Relaxed structures: Mg2Zn3S2Te3

Films of Mg2Zn3S2Te3 with (11-20) faces were cut to different thicknesses. Each has the bulk's composition, and bare surfaces. Indices refer to the conventional cell of the ordered crystal (R3m). The in-plane lattice was held at the bulk's, and all atoms relaxed.

The (11-20) surface of Mg2Zn3S2Te3 (R3m), 4.2 Å film, relaxed in HSE06 (VASP):
20
Lattice="17.5185 -0.006 0 -1.0108 7.2273 0 0 0 15.0882" pbc="T T F"
Te 10.204 7.213 5.975
Te 4.015 2.114 6.23
Te 14.014 4.014 6.242
S -0.349 6.612 6.657
S 7.163 4.603 6.825
Zn 7.963 6.718 7.162
Mg 1.57 1.481 7.288
Zn 15.043 6.206 7.296
Zn 4.995 4.228 7.38
Mg 11.771 5.567 7.522
Mg 12.277 1.953 7.566
Zn 5.501 0.614 7.708
Zn 15.549 2.592 7.792
Mg 1.064 5.095 7.8
Zn 8.469 3.104 7.926
S 7.668 0.99 8.263
S 0.156 2.998 8.431
Te 14.519 0.4 8.847
Te 3.51 5.728 8.858
Te 10.71 3.599 9.113

The (11-20) surface of Mg2Zn3S2Te3 (R3m), 4.2 Å film, relaxed in PBEsol (Quantum ESPRESSO):
20
Lattice="17.3937 -0.0006 0 -1.0014 7.1599 0 0 0 15.0882" pbc="T T F"
Te 10.115 7.149 5.959
Te 3.996 2.109 6.231
Te 13.927 3.975 6.23
S -0.362 6.539 6.612
S 7.117 4.568 6.815
Zn 7.905 6.665 7.173
Mg 1.565 1.45 7.324
Zn 14.936 6.151 7.299
Zn 4.972 4.201 7.388
Mg 11.69 5.52 7.521
Mg 12.191 1.94 7.568
Zn 5.473 0.621 7.7
Zn 15.437 2.571 7.789
Mg 1.064 5.03 7.765
Zn 8.406 3.085 7.915
S 7.618 0.988 8.273
S 0.138 2.959 8.476
Te 14.428 0.395 8.858
Te 3.495 5.689 8.857
Te 10.615 3.569 9.129

The (11-20) surface of Mg2Zn3S2Te3 (R3m), 4.2 Å film, relaxed in r2SCAN (VASP):
20
Lattice="17.463 -0.0069 0 -1.008 7.2071 0 0 0 15.0882" pbc="T T F"
Te 10.154 7.191 5.976
Te 4.009 2.127 6.236
Te 13.984 3.99 6.24
S -0.356 6.584 6.653
S 7.137 4.601 6.837
Zn 7.931 6.703 7.173
Mg 1.567 1.467 7.296
Zn 14.998 6.171 7.303
Zn 4.984 4.229 7.392
Mg 11.736 5.551 7.522
Mg 12.24 1.947 7.567
Zn 5.488 0.626 7.696
Zn 15.503 2.567 7.785
Mg 1.063 5.071 7.792
Zn 8.435 3.1 7.915
S 7.641 0.997 8.251
S 0.148 2.981 8.435
Te 14.488 0.387 8.848
Te 3.505 5.731 8.852
Te 10.658 3.587 9.113

The (11-20) surface of Mg2Zn3S2Te3 (R3m), 6.3 Å film, relaxed in HSE06 (VASP):
30
Lattice="17.5185 -0.006 0 -1.0108 7.2273 0 0 0 17.1764" pbc="T T F"
Te 11.047 0.228 6.099
Te 4.219 1.823 6.244
Te 14.68 3.279 6.211
S 7.143 4.765 6.648
S -0.051 6.272 6.564
Mg 12.036 2.695 6.653
Mg 1.593 1.323 6.904
Zn 4.964 4.186 6.913
Zn 15.306 5.687 6.879
Zn 7.663 6.978 7.047
Zn 5.178 0.94 8.588
S 7.584 1.167 8.588
Zn 15.557 2.405 8.588
S 0.443 2.671 8.588
Zn 7.942 3.668 8.588
Te 10.601 3.961 8.588
Mg 0.773 5.161 8.588
Te 3.54 5.58 8.588
Mg 11.046 6.674 8.588
Te 13.856 7.045 8.588
Zn 7.663 6.978 10.13
Mg 1.593 1.323 10.272
Zn 4.964 4.186 10.263
Zn 15.306 5.687 10.297
Mg 12.036 2.695 10.523
S 7.143 4.765 10.529
S -0.051 6.272 10.612
Te 4.219 1.823 10.932
Te 14.68 3.279 10.965
Te 11.047 0.228 11.077

The (11-20) surface of Mg2Zn3S2Te3 (R3m), 6.3 Å film, relaxed in PBEsol (Quantum ESPRESSO):
30
Lattice="17.3937 -0.0006 0 -1.0014 7.1599 0 0 0 17.1764" pbc="T T F"
Te 10.946 0.203 6.087
Te 14.605 3.246 6.219
Te 4.227 1.805 6.25
S -0.058 6.204 6.544
Mg 11.959 2.662 6.671
S 7.102 4.722 6.66
Mg 1.594 1.319 6.911
Zn 15.199 5.639 6.924
Zn 4.947 4.147 6.969
Zn 7.613 6.911 7.102
Zn 5.145 0.958 8.588
S 7.519 1.178 8.588
Zn 15.444 2.408 8.588
S 0.424 2.65 8.588
Zn 7.862 3.628 8.588
Te 10.497 3.917 8.588
Mg 0.744 5.123 8.588
Te 3.509 5.553 8.588
Mg 10.934 6.626 8.588
Te 13.745 7.003 8.588
Zn 7.613 6.911 10.074
Zn 4.947 4.147 10.207
Mg 1.594 1.319 10.265
Zn 15.199 5.639 10.253
Mg 11.959 2.662 10.505
S 7.102 4.722 10.516
S -0.058 6.204 10.633
Te 4.227 1.805 10.926
Te 14.605 3.246 10.957
Te 10.946 0.203 11.089

The (11-20) surface of Mg2Zn3S2Te3 (R3m), 6.3 Å film, relaxed in r2SCAN (VASP):
30
Lattice="17.463 -0.0069 0 -1.008 7.2071 0 0 0 17.1764" pbc="T T F"
Te 10.993 0.222 6.095
Te 4.219 1.822 6.248
Te 14.642 3.272 6.217
Mg 11.991 2.688 6.646
S -0.056 6.256 6.564
S 7.12 4.748 6.658
Mg 1.585 1.327 6.899
Zn 4.957 4.166 6.941
Zn 15.264 5.663 6.906
Zn 7.637 6.947 7.073
Zn 5.167 0.943 8.588
S 7.557 1.166 8.588
Zn 15.515 2.411 8.588
S 0.44 2.669 8.588
Zn 7.909 3.65 8.588
Te 10.556 3.942 8.588
Mg 0.769 5.151 8.588
Te 3.534 5.571 8.588
Mg 11.003 6.653 8.588
Te 13.815 7.033 8.588
Zn 7.637 6.947 10.104
Zn 4.957 4.166 10.235
Mg 1.585 1.327 10.277
Zn 15.264 5.663 10.271
Mg 11.991 2.688 10.53
S 7.12 4.748 10.519
S -0.056 6.256 10.612
Te 4.219 1.822 10.928
Te 14.642 3.272 10.96
Te 10.993 0.222 11.081

The (11-20) surface of Mg2Zn3S2Te3 (R3m), 8.4 Å film, relaxed in HSE06 (VASP):
40
Lattice="17.5185 -0.006 0 -1.0108 7.2273 0 0 0 19.2646" pbc="T T F"
Te 11.004 0.236 5.959
Te 4.228 1.853 6.14
Te 14.659 3.296 6.11
S 0.003 6.253 6.585
Mg 12.055 2.627 6.725
S 7.131 4.771 6.761
Zn 15.365 5.648 6.917
Zn 4.959 4.15 7.036
Mg 1.701 1.268 7.075
Zn 7.737 6.967 7.175
Mg 11.198 6.566 8.266
Zn 5.259 0.877 8.365
Zn 15.593 2.347 8.391
Mg 0.799 5.108 8.546
S 7.61 1.143 8.647
S 0.437 2.637 8.644
Zn 7.946 3.608 8.597
Te 10.601 3.917 8.63
Te 13.953 7.002 8.621
Te 3.573 5.556 8.702
Te 11.107 0.304 10.635
Te 4.078 1.942 10.562
Te 14.458 3.389 10.643
S 7.104 4.757 10.618
S -0.068 6.25 10.621
Mg 1.304 1.494 10.718
Zn 7.44 7.222 10.668
Zn 4.754 4.49 10.9
Zn 15.088 5.96 10.874
Mg 11.704 2.952 10.999
Zn 8.243 3.353 12.09
Zn 5.465 0.537 12.229
Mg 1.195 4.881 12.19
Zn 15.871 2.035 12.347
S 7.636 1.157 12.503
Mg 11.549 6.24 12.539
S 0.509 2.64 12.679
Te 3.723 5.467 13.125
Te 14.154 6.91 13.155
Te 10.499 3.85 13.305

The (11-20) surface of Mg2Zn3S2Te3 (R3m), 8.4 Å film, relaxed in PBEsol (Quantum ESPRESSO):
40
Lattice="17.3937 -0.0006 0 -1.0014 7.1599 0 0 0 19.2646" pbc="T T F"
Te 10.891 0.229 5.944
Te 4.236 1.846 6.148
Te 14.573 3.27 6.122
S 0.004 6.181 6.56
Mg 11.977 2.589 6.779
S 7.092 4.733 6.795
Zn 15.269 5.597 6.969
Mg 1.722 1.246 7.115
Zn 4.945 4.111 7.103
Zn 7.692 6.907 7.235
Mg 11.11 6.5 8.236
Zn 5.225 0.894 8.374
Zn 15.477 2.337 8.392
Mg 0.779 5.056 8.539
Zn 7.87 3.574 8.625
Te 13.855 6.947 8.644
S 7.545 1.148 8.662
S 0.415 2.605 8.659
Te 10.501 3.873 8.668
Te 3.548 5.528 8.725
Te 4.049 1.948 10.539
Te 11.002 0.293 10.597
Te 14.355 3.367 10.62
S 7.045 4.728 10.602
S -0.086 6.185 10.606
Zn 7.369 7.154 10.64
Mg 1.279 1.476 10.725
Zn 4.724 4.474 10.891
Zn 14.977 5.917 10.873
Mg 11.611 2.92 11.028
Zn 8.192 3.327 12.03
Mg 1.221 4.826 12.149
Zn 5.445 0.531 12.161
Zn 15.769 2.017 12.295
S 7.593 1.153 12.469
Mg 11.477 6.169 12.486
S 0.505 2.602 12.705
Te 3.736 5.426 13.117
Te 14.073 6.85 13.143
Te 10.39 3.809 13.321

The (11-20) surface of Mg2Zn3S2Te3 (R3m), 8.4 Å film, relaxed in r2SCAN (VASP):
40
Lattice="17.463 -0.0069 0 -1.008 7.2071 0 0 0 19.2646" pbc="T T F"
Te 10.947 0.228 5.955
Te 14.625 3.296 6.121
Te 4.233 1.848 6.152
S 0.003 6.238 6.582
Mg 12.013 2.617 6.71
S 7.11 4.748 6.779
Zn 15.327 5.636 6.938
Mg 1.693 1.273 7.072
Zn 4.954 4.125 7.065
Zn 7.706 6.934 7.193
Mg 11.152 6.543 8.264
Zn 5.247 0.889 8.385
Zn 15.538 2.352 8.403
Mg 0.794 5.096 8.547
S 0.428 2.632 8.648
Zn 7.918 3.584 8.605
Te 10.561 3.894 8.624
Te 13.908 6.992 8.616
S 7.586 1.134 8.652
Te 3.568 5.549 8.696
Te 11.065 0.29 10.64
Te 4.072 1.945 10.568
Te 14.412 3.388 10.649
S 7.082 4.737 10.612
S -0.076 6.236 10.616
Mg 1.298 1.493 10.718
Zn 7.414 7.188 10.66
Zn 4.743 4.492 10.88
Zn 15.034 5.956 10.861
Mg 11.656 2.939 11
Zn 8.21 3.33 12.072
Zn 5.458 0.522 12.199
Mg 1.189 4.877 12.192
Zn 15.831 2.033 12.326
S 7.614 1.145 12.485
Mg 11.509 6.221 12.554
S 0.507 2.635 12.683
Te 3.729 5.452 13.112
Te 14.121 6.9 13.144
Te 10.443 3.831 13.31
